Hexagonal MnCo4In from first principles

The starting structure is that of MnCu4In (Cmc21), with Cu replaced by Co.

VASP relaxed the atoms and the lattice in PBE, with PBE PAW potentials (Mn_pv, Co, In_d), a 520 eV cutoff, Gaussian smearing of 0.1 eV and 7×7×4 k-points along the computed cell's own vectors. The spins are collinear and spin–orbit coupling is left out, so no moment has an orbital part. An atom's moment is the part within a sphere round it, so the atoms' moments needn't add up to the cell's. In a test, such moments on V to Ni lay typically 0.2 to 0.4 μB from measured ordered moments. In a test, a search of spin orders like the one below ended with antiparallel spins for three in four known antiferromagnets, and with parallel ones for seven in eight ferromagnets.

Computing times, on virtual CPUs of a shared Intel Xeon server
Method | k-points | Work | Runs | Total CPU time
PBE (VASP) | 7×7×4 | 1 cell of 12 atoms, relaxed | 5 | 13 h
A total includes any relaxation, mostly from another method's geometry, and further runs for band edges, spin states, other properties or references, whose cells and meshes can differ.

The PBE formation energy is against the pure elements, each relaxed by the same method, and has no fitted corrections. In a test on known compounds, such values lay typically 0.05 eV per atom from measured enthalpies, and over 0.18 in one case of ten.

The crystal is hexagonal (P63mc). Its 12-atom cell in fractional coordinates:
a, b, c = 4.799, 4.799, 7.806 Å; α, β, γ = 90°, 90°, 120°
Mn 0.3333 0.6667 0.5651
Mn 0.6667 0.3333 0.0651
Co 0.8289 0.1711 0.7507
Co 0.8289 0.6577 0.7507
Co 0.3423 0.1711 0.7507
Co 0.1711 0.8289 0.2507
Co 0.1711 0.3423 0.2507
Co 0.6577 0.8289 0.2507
Co 0 0 0.4997
Co 0 0 0.9997
In 0.3333 0.6667 0.9368
In 0.6667 0.3333 0.4368

Spin moments in μB, in the same order of atoms:
PBE: 3.47 3.47 1.54 1.54 1.54 1.54 1.54 1.54 1.51 1.51 −0.09 −0.09

Property | Method and value
Net spin moment of the 12-atom cell | PBE gives 18.99 μB
Formation energy | PBE gives 0.051 eV/atom
Volume | PBE gives 12.97 Å³ per atom

In PBE the state given has parallel spins, and no gap or one of under 0.1 eV. Its spins started with sizes of 4 μB on Mn and 2.5 μB on Co. The crystal was first relaxed from a start with parallel spins, and two other patterns of signs were then tried at that geometry. The first state is the one given. The nearest other had antiparallel spins that don't cancel, with a net moment of 10.79 μB for this cell, and lay 64 meV per atom of Co or Mn above it. An order that wasn't tried may lie lower. The relaxation kept the symmetry of the atoms and their starting spins. Any distortions of under 0.02 Å were then averaged out. The crystal started in the space group Cmc21 and ended in P63mc.

As the formation energy is positive, the crystal is unstable against its elements in this method.